Relaxed structures: Hg7SeTe6

One point defect at a time was put into Hg7SeTe6: Te vacancy (site 1 of 6); Hg-on-Te antisite (site 4 of 6); Hg vacancy (site 3 of 7). The perfect cell has 42 atoms. Its lattice was held, and the atoms relaxed.

Hg7SeTe6 (Cm), relaxed in r2SCAN:
{"group": "Cm", "cell": {"a": 7.989, "b": 4.612, "c": 26.452, "beta": 95.78}, "sites": [["Hg", "2a", 0.0729, 0.5, 0.7187], ["Hg", "2a", 0.1428, 0, 0.4284], ["Hg", "2a", 0.2126, 0.5, 0.138], ["Hg", "2a", 0.2879, 0, 0.8642], ["Hg", "2a", 0.3579, 0.5, 0.5736], ["Hg", "2a", 0.4277, 0, 0.2832], ["Hg", "2a", 0.4978, 0.5, 0.9936], ["Se", "2a", 0.4639, 0.5, 0.8918], ["Te", "2a", 0.037, 0.5, 0.6107], ["Te", "2a", 0.1069, 0, 0.3206], ["Te", "2a", 0.1768, 0.5, 0.0305], ["Te", "2a", 0.252, 0, 0.7556], ["Te", "2a", 0.3219, 0.5, 0.4657], ["Te", "2a", 0.3918, 0, 0.1755]]}

Hg7SeTe6 (Cm), relaxed in PBEsol:
{"group": "Cm", "cell": {"a": 7.912, "b": 4.568, "c": 26.21, "beta": 95.78}, "sites": [["Hg", "2a", 0.0729, 0.5, 0.7186], ["Hg", "2a", 0.1428, 0, 0.4284], ["Hg", "2a", 0.2126, 0.5, 0.1381], ["Hg", "2a", 0.2879, 0, 0.8642], ["Hg", "2a", 0.3578, 0.5, 0.5735], ["Hg", "2a", 0.4277, 0, 0.2832], ["Hg", "2a", 0.4978, 0.5, 0.9935], ["Se", "2a", 0.4639, 0.5, 0.8916], ["Te", "2a", 0.037, 0.5, 0.6107], ["Te", "2a", 0.107, 0, 0.3207], ["Te", "2a", 0.1769, 0.5, 0.0306], ["Te", "2a", 0.2519, 0, 0.7555], ["Te", "2a", 0.322, 0.5, 0.4657], ["Te", "2a", 0.3919, 0, 0.1756]]}

A neutral Te vacancy (site 1 of 6) in Hg7SeTe6 (Cm), 42-atom cell, relaxed in r2SCAN:
41
Lattice="-6.9184 -3.9943 0 0 -7.9887 0 2.3061 1.3314 26.3176" pbc="T T T"
Te -2.283 -6.655 0.768
Te -4.544 -2.623 0.777
Te 0.013 -2.644 0.768
Hg -2.292 -6.639 3.614
Hg -4.591 -2.651 3.625
Hg 0.022 -2.66 3.614
Te -4.598 -5.314 4.614
Te 0.017 -5.319 4.614
Te -2.284 -1.319 4.607
Hg -4.624 -5.325 7.464
Hg -0.005 -5.337 7.464
Hg -2.308 -1.333 7.451
Te -4.617 -7.991 8.446
Te -2.311 -3.997 8.446
Te -0.012 -0.007 8.466
Hg -4.642 -7.989 11.297
Hg -2.321 -4.02 11.297
Hg -0.05 -0.029 11.326
Te -4.643 -2.68 12.246
Te -2.344 -6.668 12.314
Te -0.028 -2.691 12.314
Hg -4.76 -2.748 15.08
Hg -2.353 -6.615 15.187
Hg 0.013 -2.725 15.187
Te -2.371 -1.369 15.991
Te -0.042 -5.368 16.203
Te -4.67 -5.341 16.203
Hg -2.791 -1.612 18.77
Hg 0.544 -6.088 19.08
Hg -5 -4.474 19.08
Te -4.659 -7.759 19.732
Te -2.131 -4.15 19.732
Hg -4.388 -8.071 22.483
Hg -2.265 -3.759 22.483
Hg -0.011 -0.006 23.238
Se -2.231 -6.583 23.388
Se -4.576 -2.642 23.447
Se 0.102 -2.635 23.388
Hg -2.317 -6.619 26.077
Hg 0.027 -2.691 26.077
Hg -4.532 -2.617 26.17

A neutral Te vacancy (site 1 of 6) in Hg7SeTe6 (Cm), 42-atom cell, relaxed in PBEsol:
41
Lattice="-6.8521 -3.9561 0 0 -7.9122 0 2.284 1.3187 26.0772" pbc="T T T"
Te -2.248 -6.585 0.765
Te -4.506 -2.602 0.772
Te 0.025 -2.61 0.765
Hg -2.266 -6.58 3.583
Hg -4.552 -2.628 3.589
Hg 0.021 -2.628 3.583
Te -4.551 -5.264 4.576
Te 0.017 -5.265 4.576
Te -2.266 -1.308 4.569
Hg -4.579 -5.276 7.397
Hg -0.006 -5.284 7.397
Hg -2.289 -1.321 7.386
Te -4.574 -7.916 8.376
Te -2.29 -3.959 8.376
Te -0.013 -0.007 8.39
Hg -4.601 -7.921 11.199
Hg -2.308 -3.981 11.199
Hg -0.052 -0.03 11.22
Te -4.605 -2.659 12.148
Te -2.326 -6.607 12.203
Te -0.033 -2.667 12.203
Hg -2.348 -6.57 15.043
Hg -4.719 -2.725 14.959
Hg -0.012 -2.705 15.043
Te -2.364 -1.365 15.853
Te -4.64 -5.305 16.058
Te -0.062 -5.322 16.058
Hg -2.766 -1.597 18.624
Hg 0.565 -5.995 18.881
Hg -4.91 -4.425 18.881
Te -4.609 -7.637 19.529
Te -2.066 -4.129 19.529
Hg -4.436 -7.926 22.286
Hg -2.23 -3.835 22.286
Hg 0.04 0.023 23.019
Se -2.218 -6.537 23.181
Se -4.505 -2.601 23.198
Se 0.082 -2.608 23.181
Hg -2.274 -6.556 25.852
Hg -4.493 -2.594 25.89
Hg 0.038 -2.647 25.852

A neutral Hg-on-Te antisite (site 4 of 6) in Hg7SeTe6 (Cm), 42-atom cell, relaxed in r2SCAN:
42
Lattice="-6.9184 -3.9943 0 0 -7.9887 0 2.3061 1.3314 26.3176" pbc="T T T"
Te -2.344 -6.669 0.775
Te -4.651 -2.685 0.785
Te -0.029 -2.69 0.775
Hg -2.344 -6.735 3.603
Hg -4.688 -2.707 3.62
Hg -0.086 -2.657 3.603
Te -4.677 -5.367 4.611
Te -0.069 -5.361 4.611
Te -2.377 -1.372 4.624
Hg -4.596 -5.422 7.437
Hg -0.076 -5.264 7.437
Hg -2.034 -1.175 7.485
Te -4.594 -8.073 8.382
Te -2.37 -3.936 8.382
Hg 0.185 0.107 8.663
Hg -4.607 -7.966 11.177
Hg -2.284 -4.001 11.177
Hg 0.101 0.059 11.606
Te -2.305 -6.634 12.223
Te 0.02 -2.673 12.223
Te -4.493 -2.594 12.306
Hg -2.3 -6.646 15.086
Hg 0.013 -2.663 15.086
Hg -4.579 -2.644 15.178
Te -4.603 -5.325 16.06
Te 0.005 -5.318 16.06
Te -2.267 -1.309 16.077
Hg -4.612 -5.335 18.917
Hg -0.008 -5.321 18.917
Hg -2.298 -1.327 18.938
Te -4.616 -7.993 19.874
Te -2.312 -3.995 19.874
Te 0.007 0.004 19.873
Hg -0.015 -0.008 22.746
Hg -4.635 -8 22.75
Hg -2.327 -4.008 22.75
Se -2.326 -6.671 23.439
Se -4.63 -2.673 23.442
Se -0.022 -2.673 23.439
Hg -2.331 -6.685 26.13
Hg -0.036 -2.671 26.13
Hg 2.268 1.309 26.137

A neutral Hg-on-Te antisite (site 4 of 6) in Hg7SeTe6 (Cm), 42-atom cell, relaxed in PBEsol:
42
Lattice="-6.8521 -3.9561 0 0 -7.9122 0 2.284 1.3187 26.0772" pbc="T T T"
Te -2.289 -6.595 0.775
Te -4.567 -2.637 0.776
Te -0.003 -2.641 0.775
Hg -2.255 -6.613 3.576
Hg -4.602 -2.657 3.578
Hg -0.002 -2.602 3.576
Te -4.565 -5.281 4.575
Te -0.004 -5.269 4.575
Te -2.294 -1.325 4.571
Hg -4.6 -5.264 7.383
Hg -0.006 -5.308 7.383
Hg -2.238 -1.292 7.379
Te -4.567 -7.92 8.332
Te -2.29 -3.951 8.332
Hg 0.007 0.004 8.52
Hg -4.565 -7.91 11.117
Hg -2.281 -3.954 11.117
Hg 0.008 0.005 11.401
Te -2.315 -6.573 12.144
Te 0.003 -2.674 12.144
Te -4.529 -2.615 12.15
Hg -2.292 -6.589 14.975
Hg -4.561 -2.633 14.982
Hg 0 -2.647 14.975
Te -4.577 -5.272 15.924
Te -0.002 -5.284 15.924
Te -2.276 -1.314 15.923
Hg -2.285 -1.319 18.749
Hg -4.567 -5.275 18.75
Hg 0 -5.274 18.75
Te -4.569 -7.912 19.696
Te -2.285 -3.956 19.696
Te -0.001 -0.001 19.693
Hg -4.568 -7.912 22.544
Hg -2.284 -3.956 22.544
Hg 0.002 0.001 22.538
Se -2.286 -6.594 23.223
Se -4.568 -2.637 23.221
Se -0.001 -2.638 23.223
Hg -2.287 -6.594 25.89
Hg -4.568 -2.637 25.89
Hg -0.002 -2.639 25.89

A neutral Hg vacancy (site 3 of 7) in Hg7SeTe6 (Cm), 42-atom cell, relaxed in r2SCAN:
41
Lattice="-6.9184 -3.9943 0 0 -7.9887 0 2.3061 1.3314 26.3176" pbc="T T T"
Te -2.31 -6.659 0.743
Te -4.616 -2.664 0.768
Te -0.003 -2.665 0.768
Hg -4.615 -10.651 3.596
Hg -2.305 -6.657 3.565
Hg -0.001 -2.666 3.596
Te -2.307 -9.316 4.618
Te -4.609 -5.329 4.618
Te -0.006 -5.329 4.624
Hg -2.305 -9.318 7.464
Hg -4.61 -5.326 7.464
Hg -0.001 -5.326 7.475
Te -4.611 -7.988 8.48
Te -2.308 -3.991 8.48
Te 0.002 -0.003 8.48
Hg -4.607 -7.986 11.351
Hg -2.307 -3.992 11.351
Hg 0.002 -0.002 11.351
Te -4.615 -10.648 12.337
Te -2.3 -6.654 12.337
Te 0.002 -2.667 12.337
Hg -4.682 -10.61 15.249
Hg -2.24 -6.619 15.25
Hg 0.001 -2.744 15.249
Te -4.612 -5.324 16.134
Te -2.305 -1.332 16.134
Te 0 -5.326 16.324
Hg -4.61 -5.325 19.207
Hg -2.305 -1.33 19.207
Te -4.814 -8.105 19.723
Te 0.002 -7.754 19.721
Te -2.102 -4.111 19.721
Hg -4.507 -7.928 22.499
Hg -2.407 -3.931 22.496
Hg 0.005 -0.119 22.496
Se -4.634 -10.639 23.393
Se -2.284 -6.644 23.392
Se 0 -2.688 23.393
Hg -2.322 -6.666 26.032
Hg -4.604 -2.672 26.036
Hg -0.004 -2.651 26.036

A neutral Hg vacancy (site 3 of 7) in Hg7SeTe6 (Cm), 42-atom cell, relaxed in PBEsol:
41
Lattice="-6.8521 -3.9561 0 0 -7.9122 0 2.284 1.3187 26.0772" pbc="T T T"
Te -2.286 -6.595 0.731
Te -4.57 -2.638 0.751
Te -0.002 -2.639 0.751
Hg -2.281 -6.592 3.536
Hg -4.571 -10.548 3.559
Hg 0 -2.64 3.559
Te -2.285 -9.227 4.579
Te -4.565 -5.277 4.579
Te -0.004 -5.277 4.588
Hg -2.283 -9.229 7.402
Hg -4.566 -5.275 7.402
Hg -0.001 -5.275 7.417
Te -4.566 -7.911 8.421
Te -2.287 -3.953 8.421
Te 0.001 -0.004 8.421
Hg -4.56 -7.908 11.265
Hg -2.29 -3.951 11.265
Hg 0.001 -0.008 11.265
Te -4.576 -10.544 12.257
Te -2.274 -6.588 12.257
Te 0.001 -2.647 12.257
Hg -4.66 -10.497 15.132
Hg -2.196 -6.543 15.133
Hg 0 -2.744 15.132
Te -4.57 -5.274 15.987
Te -2.285 -1.32 15.987
Te -0.001 -5.276 16.287
Hg -2.284 -9.229 18.967
Hg -4.566 -5.275 18.967
Te -4.79 -8.04 19.507
Te 0.001 -7.656 19.506
Te -2.062 -4.083 19.506
Hg -4.501 -7.874 22.278
Hg -2.347 -3.916 22.275
Hg 0.004 -0.074 22.275
Se -4.578 -10.544 23.156
Se -2.273 -6.587 23.154
Se 0 -2.649 23.156
Hg -2.294 -6.599 25.783
Hg -4.561 -2.644 25.786
Hg -0.002 -2.628 25.786
